Relaxed structures: In4GaP5

A uniaxial stress strained In4GaP5 along [001]. Positive strain is tensile. The atoms and the rest of the lattice relaxed, so that the only stress is the imposed one.

In4GaP5 (Imm2), -1.2% uniaxial strain along [001], relaxed in r2SCAN (VASP):
{"group": "Imm2", "cell": {"a": 4.123, "b": 20.651, "c": 5.745}, "sites": [["Ga", "2a", 0, 0, 0.0036], ["In", "4d", 0, 0.1972, 0.9985], ["In", "4d", 0, 0.4038, 0.0012], ["P", "2b", 0, 0.5, 0.2808], ["P", "4d", 0, 0.0936, 0.2413], ["P", "4d", 0, 0.3003, 0.2418]]}

In4GaP5 (Imm2), -1.2% uniaxial strain along [001], relaxed in PBEsol (VASP):
{"group": "Imm2", "cell": {"a": 4.108, "b": 20.568, "c": 5.72}, "sites": [["Ga", "2a", 0, 0, 0.0033], ["In", "4d", 0, 0.1972, 0.9985], ["In", "4d", 0, 0.4038, 0.0012], ["P", "2b", 0, 0.5, 0.281], ["P", "4d", 0, 0.0937, 0.2415], ["P", "4d", 0, 0.3003, 0.2417]]}

In4GaP5 (Imm2), -2.4% uniaxial strain along [001], relaxed in r2SCAN (VASP):
{"group": "Imm2", "cell": {"a": 4.141, "b": 20.739, "c": 5.676}, "sites": [["Ga", "2a", 0, 0, 0.0036], ["In", "4d", 0, 0.1972, 0.9985], ["In", "4d", 0, 0.4038, 0.0012], ["P", "2b", 0, 0.5, 0.2812], ["P", "4d", 0, 0.0936, 0.2413], ["P", "4d", 0, 0.3003, 0.2416]]}

In4GaP5 (Imm2), -2.4% uniaxial strain along [001], relaxed in PBEsol (VASP):
{"group": "Imm2", "cell": {"a": 4.126, "b": 20.657, "c": 5.651}, "sites": [["Ga", "2a", 0, 0, 0.0032], ["In", "4d", 0, 0.1972, 0.9985], ["In", "4d", 0, 0.4038, 0.0012], ["P", "2b", 0, 0.5, 0.2813], ["P", "4d", 0, 0.0936, 0.2415], ["P", "4d", 0, 0.3002, 0.2416]]}

In4GaP5 (Imm2), -3.6% uniaxial strain along [001], relaxed in r2SCAN (VASP):
{"group": "Imm2", "cell": {"a": 4.159, "b": 20.83, "c": 5.606}, "sites": [["Ga", "2a", 0, 0, 0.9961], ["In", "4d", 0, 0.1972, 0.0017], ["In", "4d", 0, 0.4038, 0.9988], ["P", "2b", 0, 0.5, 0.7183], ["P", "4d", 0, 0.0936, 0.7587], ["P", "4d", 0, 0.3003, 0.7587]]}

In4GaP5 (Imm2), -3.6% uniaxial strain along [001], relaxed in PBEsol (VASP):
{"group": "Imm2", "cell": {"a": 4.144, "b": 20.748, "c": 5.581}, "sites": [["Ga", "2a", 0, 0, 0.9968], ["In", "4d", 0, 0.1972, 0.0015], ["In", "4d", 0, 0.4038, 0.9988], ["P", "2b", 0, 0.5, 0.7183], ["P", "4d", 0, 0.0936, 0.7586], ["P", "4d", 0, 0.3002, 0.7587]]}

In4GaP5 (Imm2), -3.6% uniaxial strain along [001], other dimensions held, relaxed in r2SCAN (VASP):
{"group": "Imm2", "cell": {"a": 4.106, "b": 20.566, "c": 5.606}, "sites": [["Ga", "2a", 0, 0, 0.0031], ["In", "4d", 0, 0.1971, 0.9987], ["In", "4d", 0, 0.4038, 0.0013], ["P", "2b", 0, 0.5, 0.2819], ["P", "4d", 0, 0.0935, 0.2413], ["P", "4d", 0, 0.3002, 0.2412]]}

In4GaP5 (Imm2), -3.6% uniaxial strain along [001], other dimensions held, relaxed in PBEsol (VASP):
{"group": "Imm2", "cell": {"a": 4.091, "b": 20.481, "c": 5.581}, "sites": [["Ga", "2a", 0, 0, 0.0025], ["In", "4d", 0, 0.1971, 0.9989], ["In", "4d", 0, 0.4038, 0.0013], ["P", "2b", 0, 0.5, 0.282], ["P", "4d", 0, 0.0935, 0.2414], ["P", "4d", 0, 0.3002, 0.2412]]}
